Relaxed structures: Fe3CoNi2

In Fe3CoNi2, every Fe atom was replaced by Al, Mn or Ru. Each began in the structure of Fe3CoNi2, and the atoms and the lattice relaxed within its symmetry.

Fe3CoNi2 (Pmmm), spin-polarized, relaxed in PBEsol (our DFT code):
{"group": "Pmmm", "cell": {"a": 2.47, "b": 3.509, "c": 7.455}, "sites": [["Co", "1h", 0.5, 0.5, 0.5], ["Fe", "1a", 0, 0, 0], ["Fe", "2q", 0, 0, 0.3344], ["Ni", "2t", 0.5, 0.5, 0.1664]]}

Fe3CoNi2 (Pmmm), spin-polarized, relaxed in optPBE-vdW (VASP):
{"group": "Pmmm", "cell": {"a": 2.519, "b": 3.556, "c": 7.621}, "sites": [["Co", "1h", 0.5, 0.5, 0.5], ["Fe", "1a", 0, 0, 0], ["Fe", "2q", 0, 0, 0.3342], ["Ni", "2t", 0.5, 0.5, 0.1662]]}

Ru3CoNi2 (Pmmm), spin-polarized, relaxed in optPBE-vdW (VASP):
{"group": "Pmmm", "cell": {"a": 2.606, "b": 3.67, "c": 7.815}, "sites": [["Co", "1h", 0.5, 0.5, 0.5], ["Ni", "2t", 0.5, 0.5, 0.1672], ["Ru", "1a", 0, 0, 0], ["Ru", "2q", 0, 0, 0.3349]]}

Ru3CoNi2 (Pmmm), held on the lattice of Fe3CoNi2, spin-polarized, relaxed in PBEsol (our DFT code):
{"group": "Pmmm", "cell": {"a": 2.47, "b": 3.509, "c": 7.455}, "sites": [["Co", "1h", 0.5, 0.5, 0.5], ["Ni", "2t", 0.5, 0.5, 0.1672], ["Ru", "1a", 0, 0, 0], ["Ru", "2q", 0, 0, 0.3343]]}
